Trigonal NiSnBi from first principles

The starting structure is a calculated one from the Alexandria database (agm001023087).

We optimised the atoms and lattice with plane-wave r2SCAN in our DFT code, keeping the symmetry. For comparison we relaxed it with PBEsol (our DFT code) and the machine-learned potential SevenNet-l3i5.

Computing times, on virtual CPUs of a shared AMD EPYC server
Method | k-points | One run
r2SCAN (our DFT code) | 9×9×9 | 76 s on 1 CPU
r2SCAN (VASP) | 9×9×9 | not given
PBEsol (our DFT code) | 9×9×9 | 45 s on 1 CPU
r2SCAN (our DFT code, second run) | 9×9×9 | 39 s on 1 CPU
HSE06 (our DFT code) | 9×9×9 | 37 s on 16 CPUs
HSE12s (our DFT code) | 9×9×9 | 42 s on 16 CPUs
SevenNet-l3i5 | n/a | under 1 s on 1 CPU
One run is the wall time to compute the 6-atom cell from scratch, at fixed geometry with those k-points, plus any analysis of its bands, orbitals and charges, which differs between methods.

The properties listed below are for a state with no moment on Ni. The density of states is a broadened average over interpolated bands, and can be 20% or more from the value at the Fermi level itself.

Property | Method and value
Formation energy (eV/atom) | r2SCAN gives −0.040, PBEsol gives −0.111, SevenNet-l3i5 gives −0.093
Volume per atom (Å³) | r2SCAN gives 23.31, PBEsol gives 22.40, SevenNet-l3i5 gives 23.77
Bulk modulus (GPa) | PBEsol gives 62, SevenNet-l3i5 gives 38
Density of states at E_F (states/eV per atom) | r2SCAN gives 0.34, PBEsol gives 0.37
Shear modulus (GPa) | PBEsol gives 20, SevenNet-l3i5 gives 8
Debye temperature from elasticity (K) | PBEsol gives 173, SevenNet-l3i5 gives 110
Highest phonon at Γ (cm⁻¹) | PBEsol gives 205, SevenNet-l3i5 gives 182

It has no band gap in r2SCAN, and the states at the Fermi level are mainly Bi p and Ni d. It has none in HSE06 or HSE12s either.

At 0 K, PBEsol finds no imaginary vibration at the zone centre.

The crystal is trigonal, R-3m (No. 166, hexagonal axes), with a = 4.245 Å, c = 26.879 Å. Its sites are Ni 6c (0, 0, 0.2305); Sn 6c (0, 0, 0.1310); Bi 6c (0, 0, 0.3877).